Relaxed structures: Sc2BiS

In Sc2BiS, one S atom in 7 was replaced by Cl or Se. All runs used one cell of 28 atoms, in which the atoms and the lattice relaxed.

Sc2BiS (R-3m), relaxed in PBEsol:
{"group": "R-3m", "cell": {"a": 3.808, "c": 20.146}, "sites": [["Bi", "3a", 0, 0, 0], ["S", "3b", 0, 0, 0.5], ["Sc", "6c", 0, 0, 0.234]]}

Sc2BiS (R-3m), relaxed in r2SCAN+rVV10:
{"group": "R-3m", "cell": {"a": 3.885, "c": 19.904}, "sites": [["Bi", "3a", 0, 0, 0], ["S", "3b", 0, 0, 0.5], ["Sc", "6c", 0, 0, 0.2368]]}

Sc2BiS (R-3m), relaxed in HISS:
{"group": "R-3m", "cell": {"a": 3.9, "c": 19.75}, "sites": [["Bi", "3a", 0, 0, 0], ["S", "3b", 0, 0, 0.5], ["Sc", "6c", 0, 0, 0.2378]]}

Cl substituting for S in Sc2BiS (R-3m), 1 in 7, relaxed in r2SCAN:
{"group": "R-3", "cell": {"a": 10.398, "c": 19.886}, "sites": [["Bi", "3b", 0, 0, 0.5], ["Bi", "18f", 0.0521, 0.818, 0.1634], ["Cl", "3a", 0, 0, 0], ["S", "18f", 0.0466, 0.809, 0.6663], ["Sc", "6c", 0, 0, 0.2662], ["Sc", "18f", 0.0487, 0.8106, 0.4032], ["Sc", "18f", 0.0538, 0.7918, 0.9265]]}

Cl substituting for S in Sc2BiS (R-3m), 1 in 7, relaxed in PBEsol:
{"group": "R-3", "cell": {"a": 10.175, "c": 19.921}, "sites": [["Bi", "3a", 0, 0, 0], ["Bi", "18f", 0.0517, 0.2338, 0.6643], ["Cl", "3b", 0, 0, 0.5], ["S", "18f", 0.0461, 0.2373, 0.166], ["Sc", "6c", 0, 0, 0.2319], ["Sc", "18f", 0.0474, 0.238, 0.9013], ["Sc", "18f", 0.0536, 0.259, 0.4292]]}

Cl substituting for S in Sc2BiS (R-3m), 1 in 7, relaxed in r2SCAN+rVV10:
{"group": "R-3", "cell": {"a": 10.346, "c": 19.83}, "sites": [["Bi", "3b", 0, 0, 0.5], ["Bi", "18f", 0.0518, 0.8182, 0.1635], ["Cl", "3a", 0, 0, 0], ["S", "18f", 0.0465, 0.8089, 0.6662], ["Sc", "6c", 0, 0, 0.2663], ["Sc", "18f", 0.0485, 0.8104, 0.4033], ["Sc", "18f", 0.0538, 0.7926, 0.9268]]}

Cl substituting for S in Sc2BiS (R-3m), 1 in 7, relaxed in HISS:
{"group": "R-3", "cell": {"a": 10.403, "c": 19.682}, "sites": [["Bi", "3a", 0, 0, 0], ["Bi", "18f", 0.0526, 0.2332, 0.6624], ["Cl", "3b", 0, 0, 0.5], ["S", "18f", 0.0466, 0.2379, 0.1663], ["Sc", "6c", 0, 0, 0.2339], ["Sc", "18f", 0.0501, 0.2379, 0.9041], ["Sc", "18f", 0.0546, 0.265, 0.4254]]}

Cl substituting for S in Sc2BiS (R-3m), 1 in 7, relaxed in HSE06:
{"group": "R-3", "cell": {"a": 10.381, "c": 19.789}, "sites": [["Bi", "3a", 0, 0, 0], ["Bi", "18f", 0.0526, 0.2332, 0.6628], ["Cl", "3b", 0, 0, 0.5], ["S", "18f", 0.0464, 0.2378, 0.1662], ["Sc", "6c", 0, 0, 0.2332], ["Sc", "18f", 0.0494, 0.2379, 0.9034], ["Sc", "18f", 0.0546, 0.2643, 0.4261]]}

Se substituting for S in Sc2BiS (R-3m), 1 in 7, relaxed in r2SCAN:
{"group": "R-3", "cell": {"a": 10.376, "c": 19.978}, "sites": [["Bi", "3b", 0, 0, 0.5], ["Bi", "18f", 0.0502, 0.8135, 0.1653], ["S", "18f", 0.0467, 0.8095, 0.6665], ["Sc", "6c", 0, 0, 0.2641], ["Sc", "18f", 0.0482, 0.8103, 0.4036], ["Sc", "18f", 0.0506, 0.8011, 0.928], ["Se", "3a", 0, 0, 0]]}

Se substituting for S in Sc2BiS (R-3m), 1 in 7, relaxed in PBEsol:
{"group": "R-3", "cell": {"a": 10.157, "c": 20.038}, "sites": [["Bi", "3a", 0, 0, 0], ["Bi", "18f", 0.0507, 0.2361, 0.6654], ["S", "18f", 0.0463, 0.2371, 0.1664], ["Sc", "6c", 0, 0, 0.2334], ["Sc", "18f", 0.0477, 0.2379, 0.9013], ["Sc", "18f", 0.0513, 0.2507, 0.4303], ["Se", "3b", 0, 0, 0.5]]}

Se substituting for S in Sc2BiS (R-3m), 1 in 7, relaxed in r2SCAN+rVV10:
{"group": "R-3", "cell": {"a": 10.33, "c": 19.913}, "sites": [["Bi", "3a", 0, 0, 0], ["Bi", "18f", 0.0503, 0.2368, 0.6653], ["S", "18f", 0.0466, 0.2372, 0.1665], ["Sc", "6c", 0, 0, 0.2359], ["Sc", "18f", 0.0481, 0.238, 0.9035], ["Sc", "18f", 0.0507, 0.2493, 0.4281], ["Se", "3b", 0, 0, 0.5]]}

Se substituting for S in Sc2BiS (R-3m), 1 in 7, relaxed in HISS:
{"group": "R-3", "cell": {"a": 10.37, "c": 19.766}, "sites": [["Bi", "3b", 0, 0, 0.5], ["Bi", "18f", 0.0505, 0.8138, 0.1649], ["S", "18f", 0.0469, 0.8095, 0.6666], ["Sc", "6c", 0, 0, 0.2634], ["Sc", "18f", 0.049, 0.8111, 0.4043], ["Sc", "18f", 0.0507, 0.8001, 0.927], ["Se", "3a", 0, 0, 0]]}

Se substituting for S in Sc2BiS (R-3m), 1 in 7, relaxed in HSE06:
{"group": "R-3", "cell": {"a": 10.353, "c": 19.866}, "sites": [["Bi", "3a", 0, 0, 0], ["Bi", "18f", 0.0506, 0.2364, 0.665], ["S", "18f", 0.0467, 0.2374, 0.1666], ["Sc", "6c", 0, 0, 0.2357], ["Sc", "18f", 0.0487, 0.2379, 0.9037], ["Sc", "18f", 0.0509, 0.2508, 0.4277], ["Se", "3b", 0, 0, 0.5]]}
